Relaxed structures: Al5P4As

Films of Al5P4As with (11-20) faces were cut to different thicknesses. Each has the bulk's composition, and bare surfaces. Indices refer to the conventional cell of the ordered crystal (R3m). On the cubic axes of the simpler crystal in which P and As aren't told apart, (11-20) is of the type {110}. The in-plane lattice was held at the bulk's, and all atoms relaxed.

The (11-20) surface of Al5P4As (R3m), 3.9 Å film, relaxed in PBE (VASP):
20
Lattice="16.1814 0.0009 0 -0.9521 6.7301 0 0 0 14.9645" pbc="T T F"
As 3.963 1.505 6.161
P 6.828 4.262 6.346
P 0.15 5.502 6.348
P 10.628 0.197 6.355
P 13.483 2.847 6.356
Al 12.692 0.836 7.247
Al 6.051 2.233 7.222
Al 8.888 4.912 7.239
Al 2.205 6.185 7.24
Al 15.543 3.494 7.252
Al 16.019 0.129 7.713
Al 9.364 1.547 7.725
Al 2.681 2.82 7.725
Al 12.215 4.201 7.718
Al 5.575 5.598 7.743
P 7.304 0.897 8.618
P 0.626 2.137 8.616
P 10.151 3.562 8.609
P 13.007 6.212 8.608
As 3.487 4.87 8.803

The (11-20) surface of Al5P4As (R3m), 5.9 Å film, relaxed in PBE (VASP):
30
Lattice="16.1814 0.0009 0 -0.9521 6.7301 0 0 0 16.929" pbc="T T F"
As 3.789 1.721 6.187
P 10.483 0.341 6.345
P 13.322 3.013 6.345
P 6.722 4.384 6.339
P -0.055 5.697 6.341
Al 2.172 6.198 6.832
Al 12.697 0.83 6.898
Al 6.091 2.195 6.877
Al 15.534 3.508 6.898
Al 8.931 4.881 6.895
P 7.295 0.888 8.465
Al 9.69 1.194 8.465
P 0.579 2.194 8.465
Al 2.978 2.469 8.465
P 10.144 3.568 8.465
Al 12.533 3.869 8.465
As 3.477 4.901 8.465
Al 5.956 5.231 8.465
P 12.963 6.248 8.465
Al -0.83 6.55 8.465
Al 12.697 0.83 10.031
Al 15.534 3.508 10.031
Al 8.931 4.881 10.034
Al 6.091 2.195 10.052
Al 2.172 6.198 10.097
P 10.483 0.341 10.584
P 13.322 3.013 10.584
P 6.722 4.384 10.59
P -0.055 5.697 10.588
As 3.789 1.721 10.742

The (11-20) surface of Al5P4As (R3m), 7.9 Å film, relaxed in PBE (VASP):
40
Lattice="16.1814 0.0009 0 -0.9521 6.7301 0 0 0 18.8935" pbc="T T F"
As 3.795 1.717 6.12
P 10.493 0.337 6.344
P 13.307 3.016 6.346
P 6.717 4.389 6.341
P -0.059 5.697 6.337
Al 2.136 6.255 6.92
Al 12.663 0.872 7.022
Al 6.035 2.242 6.984
Al 15.48 3.551 7.011
Al 8.887 4.924 7.015
Al 2.903 2.55 8.284
Al 9.633 1.258 8.352
Al 12.467 3.934 8.364
Al 5.882 5.303 8.359
Al -0.873 6.612 8.366
P 7.261 0.935 8.508
P 0.537 2.236 8.508
P 10.098 3.61 8.53
As 3.426 4.95 8.514
P 12.937 6.286 8.526
P 10.574 0.245 10.363
As 3.902 1.585 10.379
P 13.413 2.921 10.367
P 6.785 4.3 10.385
P 0.061 5.601 10.386
Al 12.943 0.569 10.53
Al 6.358 1.938 10.534
Al -0.397 3.246 10.528
Al 9.157 4.623 10.541
Al 2.427 5.915 10.609
Al 15.956 0.186 11.882
Al 9.363 1.559 11.878
Al 12.187 4.237 11.872
Al 5.559 5.607 11.91
Al 2.612 2.89 11.974
P 10.017 3.702 12.549
P 12.831 6.381 12.547
P 7.193 1.024 12.552
P 0.417 2.332 12.557
As 3.319 5.082 12.773
